Computed properties of Zn3Cu5O8 (P4mm)

Zn3Cu5O8 was derived from Cd3Sn5O8 (P4mm; itself made from SnO by substitution) by replacing Cd by Zn, then replacing Sn by Cu.

How was it computed?
PBE+D3(BJ): plane-wave DFT, gave the structure
HSE06: hybrid DFT, at the PBE+D3(BJ) geometry

Computing times, on virtual CPUs of a shared Intel Xeon (Granite Rapids) server
Method | k-points | One run
PBE+D3(BJ) | 8×8×2 | 3.1 min on 4 CPUs
r2SCAN+rVV10 | 8×8×2 | 11 min on 2 CPUs
HSE06 | 5×5×1 | 16 min on 4 CPUs
One run is the wall time to compute the 16-atom cell from scratch, at fixed geometry with those k-points, plus any analysis of its bands, orbitals and charges, which differs between methods.

An atom moved by 0.8 Å as the cell relaxed, so its bonds may not be those that it was built with. The cell's proportions changed by 37% as it relaxed. A machine-learned potential finds that this structure, once disturbed, distorts and gains at least 127 meV per atom. The density of states is a broadened average over interpolated bands, and can be 20% or more from the value at the Fermi level itself. The orbitals' densities at the program's own Fermi level add up to more than the PBE+D3(BJ) density of states. Two such values in three are over 10% too low, and some by half. The spins were started parallel, and another order may lie lower.

What does the calculation predict?
Formation energy (eV/atom): PBE+D3(BJ) gives −0.593
Spin moment per atom (μB): PBE+D3(BJ) gives 0.05, HSE06 gives 0.24
Volume per atom (Å³): PBE+D3(BJ) gives 12.23
Density of states within 0.4 eV of E_F (states/eV per atom): PBE+D3(BJ) gives 0.35

It has no band gap in PBE+D3(BJ), and the states at the Fermi level are mainly O p and Cu d.

Where are the atoms?
The crystal is tetragonal (P4mm). Its primitive cell in POSCAR format:
Zn3Cu5O8
1.0
3.8739 0 0
0 3.8739 0
0 0 13.0365
O Zn Cu
8 3 5
Direct
0.5 0 0.9984
0 0.5 0.9984
0.5 0 0.2561
0 0.5 0.2561
0.5 0 0.4986
0 0.5 0.4986
0.5 0 0.7423
0 0.5 0.7423
0 0 0.9656
0 0 0.2938
0.5 0.5 0.0319
0.5 0.5 0.2382
0.5 0.5 0.48
0 0 0.5208
0.5 0.5 0.7199
0 0 0.7587